Relaxed structures: TiMoSiC3

In TiMoSiC3, one C atom in 18 (site 1 of 6) was replaced by B, N or Ge. All runs used one cell of 36 atoms, in which the atoms and the lattice relaxed.

TiMoSiC3 (P3m1), relaxed in HSE06:
{"group": "P3m1", "cell": {"a": 3.287, "c": 15.311}, "sites": [["C", "1a", 0, 0, 0.3588], ["C", "1a", 0, 0, 0.878], ["C", "1b", "1/3", "2/3", 0.2123], ["C", "1b", "1/3", "2/3", 0.5406], ["C", "1c", "2/3", "1/3", 0.0334], ["C", "1c", "2/3", "1/3", 0.7029], ["Mo", "1a", 0, 0, 0.4915], ["Mo", "1b", "1/3", "2/3", 0.3483], ["Si", "1a", 0, 0, 0], ["Si", "1b", "1/3", "2/3", 0.6693], ["Ti", "1c", "2/3", "1/3", 0.1707], ["Ti", "1c", "2/3", "1/3", 0.8404]]}

B substituting for C (site 1 of 6) in TiMoSiC3 (P3m1), 1 in 18, relaxed in r2SCAN:
{"group": "P31m", "cell": {"a": 5.659, "c": 15.836}, "sites": [["B", "1a", 0, 0, 0.8785], ["C", "1a", 0, 0, 0.3671], ["C", "2b", "1/3", "2/3", 0.367], ["C", "2b", "1/3", "2/3", 0.8825], ["C", "3c", 0, 0.335, 0.7013], ["C", "3c", 0, 0.3378, 0.0354], ["C", "3c", 0, 0.6655, 0.2103], ["C", "3c", 0, 0.667, 0.5457], ["Mo", "1a", 0, 0, 0.4932], ["Mo", "2b", "1/3", "2/3", 0.4931], ["Mo", "3c", 0, 0.6666, 0.3376], ["Si", "1a", 0, 0, 0.0028], ["Si", "2b", "1/3", "2/3", 0.9997], ["Si", "3c", 0, 0.6676, 0.6707], ["Ti", "3c", 0, 0.3324, 0.1664], ["Ti", "3c", 0, 0.3463, 0.8367]]}

B substituting for C (site 1 of 6) in TiMoSiC3 (P3m1), 1 in 18, relaxed in PBEsol:
{"group": "P31m", "cell": {"a": 5.641, "c": 15.715}, "sites": [["B", "1a", 0, 0, 0.8785], ["C", "1a", 0, 0, 0.3659], ["C", "2b", "1/3", "2/3", 0.366], ["C", "2b", "1/3", "2/3", 0.8821], ["C", "3c", 0, 0.3349, 0.7016], ["C", "3c", 0, 0.3378, 0.0352], ["C", "3c", 0, 0.6653, 0.2104], ["C", "3c", 0, 0.667, 0.5452], ["Mo", "1a", 0, 0, 0.4924], ["Mo", "2b", "1/3", "2/3", 0.4924], ["Mo", "3c", 0, 0.6664, 0.3381], ["Si", "1a", 0, 0, 0.0041], ["Si", "2b", "1/3", "2/3", 0.0005], ["Si", "3c", 0, 0.6677, 0.6712], ["Ti", "3c", 0, 0.3321, 0.167], ["Ti", "3c", 0, 0.3474, 0.8366]]}

B substituting for C (site 1 of 6) in TiMoSiC3 (P3m1), 1 in 18, relaxed in HSE06:
{"group": "P31m", "cell": {"a": 5.658, "c": 15.649}, "sites": [["B", "1a", 0, 0, 0.8779], ["C", "1a", 0, 0, 0.3639], ["C", "2b", "1/3", "2/3", 0.3638], ["C", "2b", "1/3", "2/3", 0.8824], ["C", "3c", 0, 0.3351, 0.7004], ["C", "3c", 0, 0.338, 0.0372], ["C", "3c", 0, 0.6655, 0.212], ["C", "3c", 0, 0.6671, 0.5424], ["Mo", "1a", 0, 0, 0.4911], ["Mo", "2b", "1/3", "2/3", 0.4913], ["Mo", "3c", 0, 0.6663, 0.341], ["Si", "1a", 0, 0, 0.0036], ["Si", "2b", "1/3", "2/3", 0.0009], ["Si", "3c", 0, 0.6678, 0.6697], ["Ti", "3c", 0, 0.3325, 0.1686], ["Ti", "3c", 0, 0.3468, 0.837]]}

N substituting for C (site 1 of 6) in TiMoSiC3 (P3m1), 1 in 18, relaxed in r2SCAN:
{"group": "P31m", "cell": {"a": 5.573, "c": 16.013}, "sites": [["C", "1a", 0, 0, 0.3749], ["C", "2b", "1/3", "2/3", 0.3744], ["C", "2b", "1/3", "2/3", 0.8775], ["C", "3c", 0, 0.3316, 0.0257], ["C", "3c", 0, 0.3321, 0.7097], ["C", "3c", 0, 0.6661, 0.5561], ["C", "3c", 0, 0.6665, 0.2032], ["Mo", "1a", 0, 0, 0.497], ["Mo", "2b", "1/3", "2/3", 0.4967], ["Mo", "3c", 0, 0.6668, 0.3291], ["N", "1a", 0, 0, 0.8821], ["Si", "1a", 0, 0, 0.9976], ["Si", "2b", "1/3", "2/3", 0.9961], ["Si", "3c", 0, 0.666, 0.675], ["Ti", "3c", 0, 0.3295, 0.8394], ["Ti", "3c", 0, 0.333, 0.161]]}

N substituting for C (site 1 of 6) in TiMoSiC3 (P3m1), 1 in 18, relaxed in PBEsol:
{"group": "P31m", "cell": {"a": 5.551, "c": 15.926}, "sites": [["C", "1a", 0, 0, 0.3739], ["C", "2b", "1/3", "2/3", 0.3733], ["C", "2b", "1/3", "2/3", 0.8775], ["C", "3c", 0, 0.3319, 0.026], ["C", "3c", 0, 0.3321, 0.7099], ["C", "3c", 0, 0.6661, 0.5555], ["C", "3c", 0, 0.6665, 0.2032], ["Mo", "1a", 0, 0, 0.4964], ["Mo", "2b", "1/3", "2/3", 0.496], ["Mo", "3c", 0, 0.6669, 0.3289], ["N", "1a", 0, 0, 0.8822], ["Si", "1a", 0, 0, 0.9987], ["Si", "2b", "1/3", "2/3", 0.9971], ["Si", "3c", 0, 0.6659, 0.6755], ["Ti", "3c", 0, 0.3291, 0.8398], ["Ti", "3c", 0, 0.333, 0.1611]]}

N substituting for C (site 1 of 6) in TiMoSiC3 (P3m1), 1 in 18, relaxed in HSE06:
{"group": "P31m", "cell": {"a": 5.56, "c": 15.888}, "sites": [["C", "1a", 0, 0, 0.3734], ["C", "2b", "1/3", "2/3", 0.3727], ["C", "2b", "1/3", "2/3", 0.8771], ["C", "3c", 0, 0.3317, 0.0265], ["C", "3c", 0, 0.3321, 0.7099], ["C", "3c", 0, 0.666, 0.5548], ["C", "3c", 0, 0.6665, 0.2039], ["Mo", "1a", 0, 0, 0.4956], ["Mo", "2b", "1/3", "2/3", 0.4953], ["Mo", "3c", 0, 0.6669, 0.3303], ["N", "1a", 0, 0, 0.8817], ["Si", "1a", 0, 0, 0.9984], ["Si", "2b", "1/3", "2/3", 0.9967], ["Si", "3c", 0, 0.6659, 0.6746], ["Ti", "3c", 0, 0.3296, 0.8396], ["Ti", "3c", 0, 0.3328, 0.1624]]}

Ge substituting for C (site 1 of 6) in TiMoSiC3 (P3m1), 1 in 18, relaxed in r2SCAN:
{"group": "P31m", "cell": {"a": 5.705, "c": 15.971}, "sites": [["C", "1a", 0, 0, 0.3649], ["C", "2b", "1/3", "2/3", 0.3648], ["C", "2b", "1/3", "2/3", 0.8874], ["C", "3c", 0, 0.3373, 0.6967], ["C", "3c", 0, 0.3391, 0.0417], ["C", "3c", 0, 0.6659, 0.2147], ["C", "3c", 0, 0.6675, 0.5415], ["Ge", "1a", 0, 0, 0.8676], ["Mo", "1a", 0, 0, 0.4906], ["Mo", "2b", "1/3", "2/3", 0.4907], ["Mo", "3c", 0, 0.6666, 0.3425], ["Si", "1a", 0, 0, 0.0169], ["Si", "2b", "1/3", "2/3", 0.0063], ["Si", "3c", 0, 0.67, 0.6628], ["Ti", "3c", 0, 0.333, 0.1735], ["Ti", "3c", 0, 0.4116, 0.8267]]}

Ge substituting for C (site 1 of 6) in TiMoSiC3 (P3m1), 1 in 18, relaxed in PBEsol:
{"group": "P31m", "cell": {"a": 5.674, "c": 15.901}, "sites": [["C", "1a", 0, 0, 0.3644], ["C", "2b", "1/3", "2/3", 0.3644], ["C", "2b", "1/3", "2/3", 0.8886], ["C", "3c", 0, 0.3369, 0.6972], ["C", "3c", 0, 0.3384, 0.042], ["C", "3c", 0, 0.6654, 0.2148], ["C", "3c", 0, 0.6674, 0.5413], ["Ge", "1a", 0, 0, 0.864], ["Mo", "1a", 0, 0, 0.49], ["Mo", "2b", "1/3", "2/3", 0.4902], ["Mo", "3c", 0, 0.6666, 0.342], ["Si", "1a", 0, 0, 0.0178], ["Si", "2b", "1/3", "2/3", 0.0078], ["Si", "3c", 0, 0.6706, 0.663], ["Ti", "3c", 0, 0.3323, 0.1738], ["Ti", "3c", 0, 0.4205, 0.8261]]}

Ge substituting for C (site 1 of 6) in TiMoSiC3 (P3m1), 1 in 18, relaxed in HSE06:
{"group": "P31m", "cell": {"a": 5.729, "c": 15.656}, "sites": [["C", "1a", 0, 0, 0.3592], ["C", "2b", "1/3", "2/3", 0.3591], ["C", "2b", "1/3", "2/3", 0.8866], ["C", "3c", 0, 0.3373, 0.6949], ["C", "3c", 0, 0.3393, 0.0438], ["C", "3c", 0, 0.6662, 0.2177], ["C", "3c", 0, 0.6678, 0.5355], ["Ge", "1a", 0, 0, 0.8663], ["Mo", "1a", 0, 0, 0.4888], ["Mo", "2b", "1/3", "2/3", 0.489], ["Mo", "3c", 0, 0.6665, 0.3505], ["Si", "1a", 0, 0, 0.0182], ["Si", "2b", "1/3", "2/3", 0.008], ["Si", "3c", 0, 0.6705, 0.6603], ["Ti", "3c", 0, 0.3335, 0.1775], ["Ti", "3c", 0, 0.4124, 0.8265]]}
